Computed properties of MgCd2Ca2HgO6 (Cm)

MgCd2Ca2HgO6 was derived from MgCd2Zn3O6 (Cm; itself made from ZnO by substitution) by replacing 33.3% of the Zn by Hg in an ordered pattern, then replacing Zn by Ca.

Method
Structure relaxed by PBEsol in the program VASP. Relaxed separately: the machine-learned potential SevenNet-l3i5.

Computing times, on virtual CPUs of a shared server
Method | k-points | One run
PBEsol (VASP) | 10×10×4 | 3.4 min on 8 CPUs
SevenNet-l3i5 | n/a | 1 s on 1 CPU
One run is the wall time to compute the 12-atom cell from scratch, at fixed geometry with those k-points, plus any analysis of its bands, orbitals and charges, which differs between methods.

The cell's proportions changed by 30% as it relaxed. Spin-orbit coupling is left out of the properties listed below, though the crystal holds Hg.

Properties
Property | PBEsol | SevenNet-l3i5
Band gap (eV) | 0.75 | n/a
Formation energy (eV/atom) | −1.812 | −1.747
Volume per atom (Å³) | 15.11 | 15.79
Bulk modulus (GPa) | n/a | 90

In PBEsol the gap is indirect; the valence edge is mainly O p.

Stability
At 0 K, SevenNet-l3i5 finds no imaginary vibration in a supercell of 48 atoms.

Structure
{"space_group": "Cm (No. 8)", "abc_angstrom": [11.702, 3.831, 8.091], "angles": [90, 90.68, 90], "sites": [["O", "2a", 0.4452, 0, 0.8862], ["O", "2a", 0.6981, 0, 0.9485], ["O", "2a", 0.0784, 0, 0.2478], ["O", "2a", 0.3627, 0, 0.3033], ["O", "2a", 0.7519, 0, 0.5858], ["O", "2a", 0.0468, 0, 0.6425], ["Mg", "2a", 0.595, 0, 0.742], ["Hg", "2a", 0.2555, 0, 0.0727], ["Ca", "2a", 0.9226, 0, 0.4173], ["Ca", "2a", 0.1985, 0, 0.4686], ["Cd", "2a", 0.5316, 0, 0.1267], ["Cd", "2a", 0.8744, 0, 0.798]]}